Crystal record: Y2SiGeO7 (P21/m)

Y2SiGeO7 was derived from Y2Si2O7 (P21/m) by replacing 50% of the Si by Ge in an ordered pattern.

The geometry is from r2SCAN (our DFT code, 500 eV cutoff) under symmetry constraints. Single-point runs followed with the hybrid HSE06 (VASP). Values from PBEsol (our DFT code) follow a separate relaxation.

Computing times, on virtual CPUs of a shared AMD EPYC server
Method | k-points | One run
r2SCAN (our DFT code) | 4×3×3 | 51 s on 1 CPU
PBEsol (our DFT code) | 4×3×3 | 37 s on 1 CPU
r2SCAN+D3(BJ)-ATM (our DFT code) | 4×3×3 | 23 s on 1 CPU
HSE06 (VASP) | 2×2×2 | not given
DD-RSH-CAM (our DFT code) | 2×2×2 | 77 s on 1 CPU
One run is the wall time to compute the 22-atom cell from scratch, at fixed geometry with those k-points, plus any analysis of its bands, orbitals and charges, which differs between methods. One run of DD-RSH-CAM (our DFT code) leaves out the run for its permittivity.

Property | Method and value
Band gap (eV) | r2SCAN gives 5.06, HSE06 gives 6.21, PBEsol gives 4.25
Formation energy (eV/atom) | r2SCAN gives −3.162, PBEsol gives −2.971
Volume per atom (Å³) | r2SCAN gives 13.23, PBEsol gives 13.11
Mean static permittivity | r2SCAN gives 9.6, PBEsol gives 10.2
Bulk modulus (GPa) | PBEsol gives 105
Harmonic-mean electron mass (m_e) | r2SCAN gives 0.522, PBEsol gives 0.511

In r2SCAN the gap is indirect; the valence edge is mainly O p. SOGGA11 in the program VASP disagrees on the harmonic-mean electron mass, giving 0.823 m_e. The hybrid DD-RSH-CAM in our DFT code disagrees on the band gap, giving 8.24 eV.

At 0 K, r2SCAN finds no imaginary vibration at the zone centre.

The crystal is monoclinic, P21/m (No. 11), with a = 5.167 Å, b = 8.061 Å, c = 7.437 Å, β = 110.0°. Its sites are O 2e (0.213, 1/4, 0.809), 2e (0.259, 1/4, 0.313), 2e (0.343, 3/4, 0.339), 4f (0.246, 0.574, 0.027), 4f (0.743, 0.081, 0.403); Si 2e (0.588, 1/4, 0.425); Ge 2e (0.435, 3/4, 0.123); Y 4f (0.038, 0.507, 0.257). Y has 7 O at 2.22 to 2.46 Å; Si has 4 O at 1.62 to 1.67 Å; Ge has 4 O at 1.72 to 1.82 Å.